Relaxed structures: Bi2S3

A second layer was laid on a sheet of Bi2S3, in different stackings. The atoms and the in-plane lattice relaxed, and the threefold axis kept the layers from sliding.

A sheet of Bi2S3, relaxed in r2SCAN+D3(BJ) (VASP):
5
Lattice="4.0047 0 0 -2.0023 3.4682 0 0 0 19.7309" pbc="T T F"
S 2.002 1.156 6.556
Bi 0 2.312 7.993
S 0 0 9.865
Bi 2.002 1.156 11.738
S 0 2.312 13.175

A sheet of Bi2S3, relaxed in rev-vdW-DF2 (VASP):
5
Lattice="4.0171 0 0 -2.0086 3.4789 0 0 0 19.7309" pbc="T T F"
S 2.009 1.16 6.532
Bi 0 2.319 7.99
S 0 0 9.865
Bi 2.009 1.16 11.741
S 0 2.319 13.199

A sheet of Bi2S3, relaxed in PBEsol+D3(BJ) (SIESTA):
5
Lattice="3.963 0 0 -1.9815 3.4321 0 0 0 19.7309" pbc="T T F"
S 1.982 1.144 6.532
Bi 0 2.288 8.018
S 0 0 9.865
Bi 1.982 1.144 11.713
S 0 2.288 13.199

A sheet of Bi2S3, two layers, parallel, S over Bi, relaxed in r2SCAN+D3(BJ) (VASP):
10
Lattice="4.0091 0 0 -2.0046 3.472 0 0 0 29.1961" pbc="T T F"
S 2.005 1.157 6.545
Bi 0 2.315 7.98
S 0 0 9.849
Bi 2.005 1.157 11.715
S 0 2.315 13.145
S 2.005 1.157 16.051
Bi 0 2.315 17.481
S 0 0 19.347
Bi 2.005 1.157 21.216
S 0 2.315 22.651

A sheet of Bi2S3, two layers, parallel, S over Bi, relaxed in rev-vdW-DF2 (VASP):
10
Lattice="4.0225 0 0 -2.0112 3.4836 0 0 0 29.1961" pbc="T T F"
S 2.011 1.161 6.519
Bi 0 2.322 7.973
S 0 0 9.847
Bi 2.011 1.161 11.718
S 0 2.322 13.174
S 2.011 1.161 16.022
Bi 0 2.322 17.478
S 0 0 19.349
Bi 2.011 1.161 21.223
S 0 2.322 22.677

A sheet of Bi2S3, two layers, parallel, S over Bi, relaxed in PBEsol+D3(BJ) (SIESTA):
10
Lattice="3.9718 0 0 -1.9859 3.4397 0 0 0 29.1961" pbc="T T F"
S 1.986 1.147 6.719
Bi 0 2.293 8.199
S 0 0 10.041
Bi 1.986 1.147 11.875
S 0 2.293 13.348
S 1.986 1.147 15.849
Bi 0 2.293 17.321
S 0 0 19.155
Bi 1.986 1.147 20.997
S 0 2.293 22.477

A sheet of Bi2S3, two layers, parallel, S over S, relaxed in r2SCAN+D3(BJ) (VASP):
10
Lattice="4.0031 0 0 -2.0016 3.4668 0 0 0 29.8961" pbc="T T F"
S 2.002 1.156 6.534
Bi 0 2.311 7.972
S 0 0 9.844
Bi 2.002 1.156 11.714
S 0 2.311 13.151
S 0 2.311 16.745
Bi 0 0 18.182
S 2.002 1.156 20.052
Bi 0 2.311 21.924
S 0 0 23.362

A sheet of Bi2S3, two layers, parallel, S over S, relaxed in rev-vdW-DF2 (VASP):
10
Lattice="4.0161 0 0 -2.008 3.478 0 0 0 29.8961" pbc="T T F"
S 2.008 1.159 6.513
Bi 0 2.319 7.972
S 0 0 9.848
Bi 2.008 1.159 11.723
S 0 2.319 13.185
S 0 2.319 16.711
Bi 0 0 18.173
S 2.008 1.159 20.048
Bi 0 2.319 21.924
S 0 0 23.383

A sheet of Bi2S3, two layers, parallel, S over S, relaxed in PBEsol+D3(BJ) (SIESTA):
10
Lattice="3.9598 0 0 -1.9799 3.4293 0 0 0 29.8961" pbc="T T F"
S 1.98 1.143 6.673
Bi 0 2.286 8.16
S 0 0 10.007
Bi 1.98 1.143 11.853
S 0 2.286 13.338
S 0 2.286 16.558
Bi 0 0 18.043
S 1.98 1.143 19.889
Bi 0 2.286 21.737
S 0 0 23.223

A sheet of Bi2S3, two layers, parallel, S over a deeper S, relaxed in r2SCAN+D3(BJ) (VASP):
10
Lattice="4.0093 0 0 -2.0047 3.4722 0 0 0 29.1961" pbc="T T F"
S 2.005 1.157 6.609
Bi 0 2.315 8.043
S 0 0 9.912
Bi 2.005 1.157 11.777
S 0 2.315 13.21
S 0 0 15.986
Bi 2.005 1.157 17.419
S 0 2.315 19.285
Bi 0 0 21.153
S 2.005 1.157 22.588

A sheet of Bi2S3, two layers, parallel, S over a deeper S, relaxed in rev-vdW-DF2 (VASP):
10
Lattice="4.0249 0 0 -2.0124 3.4857 0 0 0 29.1961" pbc="T T F"
S 2.012 1.162 6.627
Bi 0 2.324 8.08
S 0 0 9.955
Bi 2.012 1.162 11.825
S 0 2.324 13.285
S 0 0 15.911
Bi 2.012 1.162 17.371
S 0 2.324 19.242
Bi 0 0 21.117
S 2.012 1.162 22.569

A sheet of Bi2S3, two layers, parallel, S over a deeper S, relaxed in PBEsol+D3(BJ) (SIESTA):
10
Lattice="3.974 0 0 -1.987 3.4416 0 0 0 29.1961" pbc="T T F"
S 1.987 1.147 6.858
Bi 0 2.294 8.335
S 0 0 10.179
Bi 1.987 1.147 12.012
S 0 2.294 13.494
S 0 0 15.702
Bi 1.987 1.147 17.184
S 0 2.294 19.017
Bi 0 0 20.861
S 1.987 1.147 22.338

A sheet of Bi2S3, two layers, turned 180°, S over Bi, relaxed in r2SCAN+D3(BJ) (VASP):
10
Lattice="4.0085 0 0 -2.0043 3.4715 0 0 0 29.1961" pbc="T T F"
S 2.004 1.157 6.587
Bi 0 2.314 8.022
S 0 0 9.891
Bi 2.004 1.157 11.758
S 0 2.314 13.189
S 2.004 1.157 16.005
Bi 0 0 17.437
S 0 2.314 19.306
Bi 2.004 1.157 21.175
S 0 0 22.61

A sheet of Bi2S3, two layers, turned 180°, S over Bi, relaxed in rev-vdW-DF2 (VASP):
10
Lattice="4.023 0 0 -2.0115 3.484 0 0 0 29.1961" pbc="T T F"
S 2.012 1.161 6.586
Bi 0 2.323 8.04
S 0 0 9.914
Bi 2.012 1.161 11.785
S 0 2.323 13.242
S 2.012 1.161 15.952
Bi 0 0 17.41
S 0 2.323 19.283
Bi 2.012 1.161 21.157
S 0 0 22.611

A sheet of Bi2S3, two layers, turned 180°, S over Bi, relaxed in PBEsol+D3(BJ) (SIESTA):
10
Lattice="3.9716 0 0 -1.9858 3.4395 0 0 0 29.1961" pbc="T T F"
S 1.986 1.146 6.794
Bi 0 2.293 8.273
S 0 0 10.117
Bi 1.986 1.146 11.951
S 0 2.293 13.425
S 1.986 1.146 15.764
Bi 0 0 17.243
S 0 2.293 19.082
Bi 1.986 1.146 20.925
S 0 0 22.406
